Relaxed structures: PdAu3

Films of PdAu3 were cut with (0001) or (10-10) faces. Each has the bulk's composition, and bare surfaces. The in-plane lattice was held at the bulk's, and all atoms relaxed.

PdAu3 (P63/mmc), relaxed in r2SCAN:
{"group": "P6_3/mmc", "cell": {"a": 5.728, "c": 4.746}, "sites": [["Au", "6h", 0.168, 0.336, 0.75], ["Pd", "2c", "1/3", "2/3", 0.25]]}

PdAu3 (P63/mmc), relaxed in PBEsol:
{"group": "P6_3/mmc", "cell": {"a": 5.671, "c": 4.7}, "sites": [["Au", "6h", 0.1679, 0.3357, 0.75], ["Pd", "2c", "1/3", "2/3", 0.25]]}

The (0001) surface of PdAu3 (P63/mmc), 9.4 Å film, relaxed in r2SCAN:
16
Lattice="5.7279 0 0 -2.864 4.9605 0 0 0 20.0544" pbc="T T F"
Au 0 1.654 6.456
Au -1.431 4.133 6.456
Au 1.431 4.133 6.456
Pd 2.864 1.654 6.552
Pd 0 3.307 8.805
Au 1.444 0.834 8.859
Au 4.284 0.834 8.859
Au 2.864 3.293 8.859
Au 0 1.667 11.195
Pd 2.864 1.654 11.249
Au -1.42 4.127 11.195
Au 1.42 4.127 11.195
Pd 0 3.307 13.502
Au 1.432 0.827 13.599
Au 4.295 0.827 13.599
Au 2.864 3.306 13.599

The (0001) surface of PdAu3 (P63/mmc), 9.4 Å film, relaxed in PBEsol:
16
Lattice="5.6706 0 0 -2.8353 4.9109 0 0 0 20.0544" pbc="T T F"
Au 0 1.638 6.497
Au -1.417 4.092 6.497
Au 1.417 4.092 6.497
Pd 2.835 1.637 6.575
Pd 0 3.274 8.826
Au 1.428 0.825 8.867
Au 4.242 0.825 8.867
Au 2.835 3.262 8.867
Au 0 1.649 11.188
Pd 2.835 1.637 11.228
Au -1.407 4.086 11.188
Au 1.407 4.086 11.188
Pd 0 3.274 13.479
Au 1.419 0.819 13.557
Au 4.252 0.819 13.557
Au 2.835 3.273 13.557

The (10-10) surface of PdAu3 (P63/mmc), 9.8 Å film, relaxed in r2SCAN:
16
Lattice="5.7279 0 0 0 4.7457 0 0 0 21.1716" pbc="T T F"
Au 1.431 1.186 6.779
Au 4.297 1.186 6.779
Au 0 3.559 6.971
Pd 2.864 3.559 7.099
Pd 0 1.186 9.237
Au 2.864 1.186 9.2
Au 1.414 3.559 9.508
Au 4.314 3.559 9.508
Au 1.414 1.186 11.664
Au 4.314 1.186 11.664
Pd 0 3.559 11.935
Au 2.864 3.559 11.972
Pd 2.864 1.186 14.072
Au 0 1.186 14.2
Au 1.431 3.559 14.392
Au 4.297 3.559 14.392

The (10-10) surface of PdAu3 (P63/mmc), 9.8 Å film, relaxed in PBEsol:
16
Lattice="5.6706 0 0 0 4.7005 0 0 0 21.1716" pbc="T T F"
Au 1.419 1.175 6.794
Au 4.252 1.175 6.794
Au 0 3.525 7.056
Pd 2.835 3.525 7.15
Pd 0 1.175 9.211
Au 2.835 1.175 9.188
Au 1.401 3.525 9.55
Au 4.269 3.525 9.55
Au 1.401 1.175 11.622
Au 4.269 1.175 11.622
Pd 0 3.525 11.961
Au 2.835 3.525 11.983
Pd 2.835 1.175 14.021
Au 0 1.175 14.116
Au 1.419 3.525 14.378
Au 4.252 3.525 14.378
